YTiZr6Cu4 (I4mm)

This crystal was built from ScZr3Cu2 (P4mm) by replacing 50% of the Sc by Y in an ordered pattern, then replacing Sc by Ti.

How was it computed?
We optimised the atoms and lattice with plane-wave r2SCAN in our DFT code, keeping the symmetry. For comparison we relaxed it with the hybrid HSE06 (our DFT code) and PBEsol (our DFT code).

Computing times, on virtual CPUs of a shared AMD EPYC server
Method | k-points | One run
r2SCAN (our DFT code) | 7×7×7 | 2.5 min on 1 CPU
r2SCAN (VASP) | 7×7×7 | not given
PBEsol (our DFT code) | 7×7×7 | 82 s on 1 CPU
r2SCAN-L (VASP) | 7×7×7 | not given
HSE06 (our DFT code) | 7×7×7 | 68 s on 16 CPUs
HSEsol (our DFT code) | 7×7×7 | 56 s on 16 CPUs
One run is the wall time to compute the 12-atom cell from scratch, at fixed geometry with those k-points, plus any analysis of its bands, orbitals and charges, which differs between methods.

HSE06 tends to make a metal's bands too wide and its moments too large, so a GGA is often nearer to measurement. The density of states is a broadened average over interpolated bands, and can be 20% or more from the value at the Fermi level itself.

What does the calculation predict?
Property | r2SCAN | HSE06 | PBEsol
Formation energy (eV/atom) | −0.081 | −0.071 | −0.087
Volume per atom (Å³) | 19.36 | 19.58 | 18.73
Bulk modulus (GPa) | n/a | n/a | 107
Density of states within 0.4 eV of E_F (states/eV per atom) | 0.70 | 0.47 | 0.75
Shear modulus (GPa) | n/a | n/a | 45
Debye temperature from elasticity (K) | n/a | n/a | 319

It has no band gap in r2SCAN. It has none in HSE06 or HSEsol either.

What is known of its stability?
At 0 K, the machine-learned potential MACE-MPA-0 finds a vibration that is very soft or unstable.

Where are the atoms?
The crystal is tetragonal (I4mm). Its primitive cell in POSCAR format:
YTiZr6Cu4
1.0
-3.2071 3.2071 0
-3.2071 -3.2071 0
3.2071 0 11.2938
Y Ti Cu Zr
1 1 4 6
Direct
0.0021 0.0021 0.0043
0.4952 0.4952 0.9903
0.3253 0.3253 0.6507
0.8269 0.8269 0.6539
0.0782 0.5782 0.1563
0.5782 0.0782 0.1563
0.1555 0.1555 0.3109
0.6524 0.6524 0.3048
0.2489 0.7489 0.4979
0.7489 0.2489 0.4979
0.4028 0.9028 0.8056
0.9028 0.4028 0.8056